Computed properties of La2Rh4PdBi3 (P-4m2)

This crystal was modelled from La2Rh4NiAs3 (P-4m2) by replacing Ni by Fe, then replacing As by Bi, then replacing Fe by Pd.

How was it computed?
Structure relaxed by r2SCAN in a DFT program. Relaxed separately: the hybrid HSE06, PBEsol and the machine-learned potential MACE-MPA-0.

Computing times, on virtual CPUs of a shared AMD EPYC server
Method | k-points | One run
r2SCAN | 7×7×3 | 59 s on 1 CPU
PBEsol | 7×7×3 | 43 s on 1 CPU
r2SCAN (second run) | 7×7×3 | 46 s on 1 CPU
HISS | 7×7×3 | 79 s on 6 CPUs
HSE06 | 7×7×3 | 87 s on 6 CPUs
MACE-MPA-0 | n/a | under 1 s on 1 CPU
One run is the wall time to compute the 10-atom cell from scratch, at fixed geometry with those k-points, plus any analysis of its bands, orbitals and charges, which differs between methods.

HSE06 tends to make a metal's bands too wide and its moments too large, so a GGA is often nearer to measurement. The density of states is a broadened average over interpolated bands, and can be 20% or more from the value at the Fermi level itself.

What does the calculation predict?
Property | Method and value
Formation energy (eV/atom) | r2SCAN gives −0.587, HSE06 gives −0.742, PBEsol gives −0.511, MACE-MPA-0 gives −0.544
Volume per atom (Å³) | r2SCAN gives 22.14, HSE06 gives 21.82, PBEsol gives 21.53, MACE-MPA-0 gives 22.46
Bulk modulus (GPa) | r2SCAN gives 107, PBEsol gives 112, MACE-MPA-0 gives 89
Density of states at E_F (states/eV per atom) | r2SCAN gives 0.44, HSE06 gives 0.35, PBEsol gives 0.46
Shear modulus (GPa) | r2SCAN gives 26, PBEsol gives 28, MACE-MPA-0 gives 20
Debye temperature from elasticity (K) | r2SCAN gives 188, PBEsol gives 191, MACE-MPA-0 gives 164

It has no band gap in r2SCAN. It has none in HISS or HSE06 either.

What is known of its stability?
At 0 K, PBEsol finds no imaginary vibration at the zone centre.

Where are the atoms?
The crystal is tetragonal (P-4m2). Its primitive cell in fractional coordinates:
a, b, c = 4.198, 4.198, 12.561 Å; α, β, γ = 90°, 90°, 90°
Pd 0 0 0
Bi 0.5 0.5 0
Bi 0 0.5 0.63
Bi 0.5 0 0.37
Rh 0.5 0.5 0.5
Rh 0 0 0.5
Rh 0 0.5 0.8415
Rh 0.5 0 0.1585
La 0 0.5 0.2191
La 0.5 0 0.7809